Relaxed structures: InGa3Se2S2

In InGa3Se2S2, one Se atom in 8 (site 1 of 2) was replaced by P, As or Sb. All runs used one cell of 32 atoms, in which the atoms and the lattice relaxed.

P substituting for Se (site 1 of 2) in InGa3Se2S2 (P3m1), 1 in 8, spin-polarized, relaxed in PBE+D3(BJ) (VASP):
{"group": "P3m1", "cell": {"a": 7.527, "c": 15.424}, "sites": [["Ga", "1b", "1/3", "2/3", 0.0928], ["Ga", "1c", "2/3", "1/3", 0.4177], ["Ga", "1c", "2/3", "1/3", 0.5761], ["Ga", "3d", 0.1572, 0.3144, 0.4147], ["Ga", "3d", 0.1662, 0.3324, 0.5738], ["Ga", "3d", 0.3332, 0.1666, 0.0926], ["In", "1b", "1/3", "2/3", 0.9223], ["In", "3d", 0.3334, 0.1667, 0.9223], ["P", "1a", 0, 0, 0.3439], ["S", "1c", "2/3", "1/3", 0.1575], ["S", "1c", "2/3", "1/3", 0.841], ["S", "3d", 0.1664, 0.3328, 0.1578], ["S", "3d", 0.1667, 0.3334, 0.8412], ["Se", "1a", 0, 0, 0.6515], ["Se", "3d", 0.0013, 0.5006, 0.6507], ["Se", "3d", 0.002, 0.501, 0.346]]}

As substituting for Se (site 1 of 2) in InGa3Se2S2 (P3m1), 1 in 8, spin-polarized, relaxed in PBE+D3(BJ) (VASP):
{"group": "P3m1", "cell": {"a": 7.551, "c": 15.45}, "sites": [["As", "1a", 0, 0, 0.3372], ["Ga", "1b", "1/3", "2/3", 0.092], ["Ga", "1c", "2/3", "1/3", 0.4184], ["Ga", "1c", "2/3", "1/3", 0.5767], ["Ga", "3d", 0.1592, 0.3183, 0.4157], ["Ga", "3d", 0.1663, 0.3327, 0.5747], ["Ga", "3d", 0.3335, 0.1667, 0.0922], ["In", "1b", "1/3", "2/3", 0.9218], ["In", "3d", 0.3335, 0.1667, 0.9221], ["S", "1c", "2/3", "1/3", 0.1571], ["S", "1c", "2/3", "1/3", 0.8413], ["S", "3d", 0.1666, 0.3331, 0.1569], ["S", "3d", 0.1666, 0.3331, 0.8415], ["Se", "1a", 0, 0, 0.6516], ["Se", "3d", 0.0009, 0.5005, 0.6512], ["Se", "3d", 0.0021, 0.501, 0.3471]]}

Sb substituting for Se (site 1 of 2) in InGa3Se2S2 (P3m1), 1 in 8, spin-polarized, relaxed in PBE+D3(BJ) (VASP):
{"group": "P3m1", "cell": {"a": 7.546, "c": 15.713}, "sites": [["Ga", "1b", "1/3", "2/3", 0.0862], ["Ga", "1c", "2/3", "1/3", 0.4222], ["Ga", "1c", "2/3", "1/3", 0.5781], ["Ga", "3d", 0.1624, 0.3248, 0.4228], ["Ga", "3d", 0.1668, 0.3337, 0.5783], ["Ga", "3d", 0.3342, 0.1671, 0.0883], ["In", "1b", "1/3", "2/3", 0.9193], ["In", "3d", 0.3335, 0.1668, 0.921], ["S", "1c", "2/3", "1/3", 0.1532], ["S", "1c", "2/3", "1/3", 0.8417], ["S", "3d", 0.1661, 0.3321, 0.8414], ["S", "3d", 0.1676, 0.3351, 0.1514], ["Sb", "1a", 0, 0, 0.3251], ["Se", "1a", 0, 0, 0.6533], ["Se", "3d", 0.0025, 0.5013, 0.3505], ["Se", "3d", 0.5003, 0.0006, 0.6533]]}
